Relaxed structures: ScTi5

In ScTi5, a fraction x of the Ti atoms was replaced by Hf. Every composition used one cell of 6 atoms with 5 of these sites, and the atoms and the lattice relaxed.

ScTi5 (P-62m), relaxed in r2SCAN+SOC (our DFT code):
{"group": "P-62m", "cell": {"a": 5.204, "c": 4.676}, "sites": [["Sc", "1a", 0, 0, 0], ["Ti", "2c", "1/3", "2/3", 0], ["Ti", "3g", 0, 0.6488, 0.5]]}

ScTi5 (P-62m), relaxed in HSE03 (our DFT code):
{"group": "P-62m", "cell": {"a": 5.193, "c": 4.684}, "sites": [["Sc", "1a", 0, 0, 0], ["Ti", "2c", "1/3", "2/3", 0], ["Ti", "3g", 0, 0.6493, 0.5]]}

ScHfTi4 (P-6), unstable to distortion according to a learned potential, relaxed in PBEsol (our DFT code):
{"group": "P-6", "cell": {"a": 5.23, "c": 4.682}, "sites": [["Hf", "1e", "2/3", "1/3", 0], ["Sc", "1a", 0, 0, 0], ["Ti", "1c", "1/3", "2/3", 0], ["Ti", "3k", 0.0144, 0.66, 0.5]]}

ScHfTi4 (P-6), unstable to distortion according to a learned potential, relaxed in r2SCAN+SOC (our DFT code):
{"group": "P-6", "cell": {"a": 5.291, "c": 4.735}, "sites": [["Hf", "1e", "2/3", "1/3", 0], ["Sc", "1a", 0, 0, 0], ["Ti", "1c", "1/3", "2/3", 0], ["Ti", "3k", 0.014, 0.6606, 0.5]]}

ScHfTi4 (P-6), unstable to distortion according to a learned potential, relaxed in HSE06 (our DFT code):
{"group": "P-6", "cell": {"a": 5.296, "c": 4.74}, "sites": [["Hf", "1e", "2/3", "1/3", 0], ["Sc", "1a", 0, 0, 0], ["Ti", "1c", "1/3", "2/3", 0], ["Ti", "3k", 0.0187, 0.6643, 0.5]]}

ScHf3Ti2 (Amm2), relaxed in PBEsol (our DFT code):
{"group": "Amm2", "cell": {"a": 4.843, "b": 9.302, "c": 5.361}, "sites": [["Hf", "2b", 0.5, 0, 0.6614], ["Hf", "4d", 0, 0.1711, 0.4945], ["Sc", "2a", 0, 0, 0.0079], ["Ti", "4e", 0.5, 0.1707, 0.1708]]}

ScHf3Ti2 (Amm2), relaxed in OFR2 (VASP):
{"group": "Amm2", "cell": {"a": 4.865, "b": 9.343, "c": 5.386}, "sites": [["Hf", "2b", 0.5, 0, 0.3386], ["Hf", "4d", 0, 0.171, 0.5052], ["Sc", "2a", 0, 0, 0.9922], ["Ti", "4e", 0.5, 0.1705, 0.8294]]}

ScHf3Ti2 (Amm2), relaxed in r2SCAN+SOC (our DFT code):
{"group": "Amm2", "cell": {"a": 4.889, "b": 9.41, "c": 5.43}, "sites": [["Hf", "2b", 0.5, 0, 0.6618], ["Hf", "4d", 0, 0.1713, 0.494], ["Sc", "2a", 0, 0, 0.0081], ["Ti", "4e", 0.5, 0.1706, 0.1711]]}

ScHf3Ti2 (Amm2), relaxed in HSE06 (our DFT code):
{"group": "Amm2", "cell": {"a": 4.916, "b": 9.446, "c": 5.453}, "sites": [["Hf", "2b", 0.5, 0, 0.6636], ["Hf", "4d", 0, 0.1716, 0.494], ["Sc", "2a", 0, 0, 0.0094], ["Ti", "4e", 0.5, 0.1693, 0.1695]]}

ScHf3Ti2 (Amm2), relaxed in HSE03 (our DFT code):
{"group": "Amm2", "cell": {"a": 4.912, "b": 9.449, "c": 5.453}, "sites": [["Hf", "2b", 0.5, 0, 0.6634], ["Hf", "4d", 0, 0.1717, 0.494], ["Sc", "2a", 0, 0, 0.0093], ["Ti", "4e", 0.5, 0.1695, 0.1697]]}

ScHf4Ti (Amm2), relaxed in PBEsol (our DFT code):
{"group": "Amm2", "cell": {"a": 4.917, "b": 9.395, "c": 5.432}, "sites": [["Hf", "4d", 0, 0.1627, 0.5048], ["Hf", "4e", 0.5, 0.1695, 0.1693], ["Sc", "2a", 0, 0, 0.993], ["Ti", "2b", 0.5, 0, 0.6588]]}

ScHf4Ti (Amm2), relaxed in r2SCAN+SOC (our DFT code):
{"group": "Amm2", "cell": {"a": 4.965, "b": 9.515, "c": 5.496}, "sites": [["Hf", "4d", 0, 0.1627, 0.505], ["Hf", "4e", 0.5, 0.1695, 0.1691], ["Sc", "2a", 0, 0, 0.993], ["Ti", "2b", 0.5, 0, 0.6587]]}

ScHf4Ti (Amm2), relaxed in HSE06 (our DFT code):
{"group": "Amm2", "cell": {"a": 4.996, "b": 9.572, "c": 5.524}, "sites": [["Hf", "4d", 0, 0.1622, 0.5054], ["Hf", "4e", 0.5, 0.1686, 0.1683], ["Sc", "2a", 0, 0, 0.9918], ["Ti", "2b", 0.5, 0, 0.6608]]}

ScHf5 (P-62m), relaxed in r2SCAN+SOC (our DFT code):
{"group": "P-62m", "cell": {"a": 5.561, "c": 5.034}, "sites": [["Hf", "2c", "1/3", "2/3", 0], ["Hf", "3g", 0, 0.6609, 0.5], ["Sc", "1a", 0, 0, 0]]}

ScHf5 (P-62m), relaxed in HSE03 (our DFT code):
{"group": "P-62m", "cell": {"a": 5.601, "c": 5.066}, "sites": [["Hf", "2c", "1/3", "2/3", 0], ["Hf", "3g", 0, 0.6619, 0.5], ["Sc", "1a", 0, 0, 0]]}
